Relaxed structures: GeSi2O6

One point defect at a time was put into GeSi2O6: O vacancy (site 1 of 3); Ge-on-Si antisite; Ge vacancy. The perfect cell has 36 atoms. Its lattice was held, and the atoms relaxed.

A neutral Ge-on-Si antisite in GeSi2O6 (C2), 36-atom cell, relaxed in PBEsol (VASP):
36
Lattice="0.0312 4.9314 5.511 0.0312 -4.9314 5.511 8.6654 0 0.0491" pbc="T T T"
O 4.88 -0.819 1.315
Si 1.996 1.139 1.83
Si 6.328 -1.301 1.889
O 1.817 -0.406 2.31
O 6.168 2.136 2.523
O 6.834 -0.334 3.099
O 2.516 2.046 3.084
Ge 2.392 -1.353 3.658
Si 6.696 1.16 3.714
O 8.134 -3.242 4.246
O 3.964 -0.83 4.198
O 8.155 1.63 4.26
O 5.62 -3.725 4.925
O 1.297 3.646 4.89
O 1.271 -1.182 4.991
O 5.661 1.229 4.977
Ge 4.346 -4.756 5.507
Ge 0.036 2.634 5.528
Ge 8.674 -2.259 5.58
Ge 4.393 0.187 5.555
O 3.094 -3.7 6.106
O 3.061 1.165 6.103
O 7.39 -1.252 6.178
O 7.442 3.672 6.178
O 0.57 -3.281 6.825
O 0.585 1.633 6.85
O 4.905 -0.788 6.906
Si 6.357 -1.296 7.439
Si 2.024 1.072 7.362
O 1.862 -0.447 7.92
O 6.197 2.128 7.995
O 6.904 -0.33 8.629
O 2.594 1.938 8.626
Si 2.386 -1.367 9.162
Si 6.721 1.175 9.206
O 3.829 -0.851 9.718
